Computed properties of MgCdZnO3 (Cmc21)

The starting structure is that of ZnO (P6_3mc), with 1/3 of the Zn replaced by Mg and 1/3 of the Zn replaced by Cd in one ordered arrangement.

Method
The geometry is from PBE (VASP, 520 eV cutoff) under symmetry constraints. Values from the machine-learned potential SevenNet-l3i5 follow a separate relaxation.

Computing times, on virtual CPUs of a shared server
Method | k-points | One run
PBE (VASP) | 8×5×8 | not given
r2SCAN (GPAW) | 8×5×8 | 15 min on 8 CPUs
SevenNet-l3i5 | n/a | under 1 s on 1 CPU
One run is the wall time to compute the 12-atom cell from scratch, at fixed geometry with those k-points, plus any analysis of its bands, orbitals and charges, which differs between methods.

Properties
Property | Method and value
Formation energy (eV/atom) | PBE gives −1.691, SevenNet-l3i5 gives −1.679
Bulk modulus (GPa) | PBE gives 108, SevenNet-l3i5 gives 107
Shear modulus (GPa) | PBE gives 33, SevenNet-l3i5 gives 32

Local-orbital PBE in the program CP2K has no result, as it failed a test of convergence.

Stability
At 0 K, PBE finds no imaginary vibration at the zone centre.

Structure
Orthorhombic, Cmc21 (No. 36), with a = 3.401 Å, b = 18.107 Å, c = 5.312 Å
O 4a (0, 0.5554, 0.121), 4a (0, 0.0976, 0.627), 4a (0, 0.2091, 0.090)
Mg 4a (0, 0.1030, 0.005)
Zn 4a (0, 0.4502, 0.000)
Cd 4a (0, 0.2157, 0.515)

Mg has 4 O at 1.97 to 2.01 Å; Zn has 4 O at 2.01 to 2.02 Å; Cd has 4 O at 2.21 to 2.26 Å.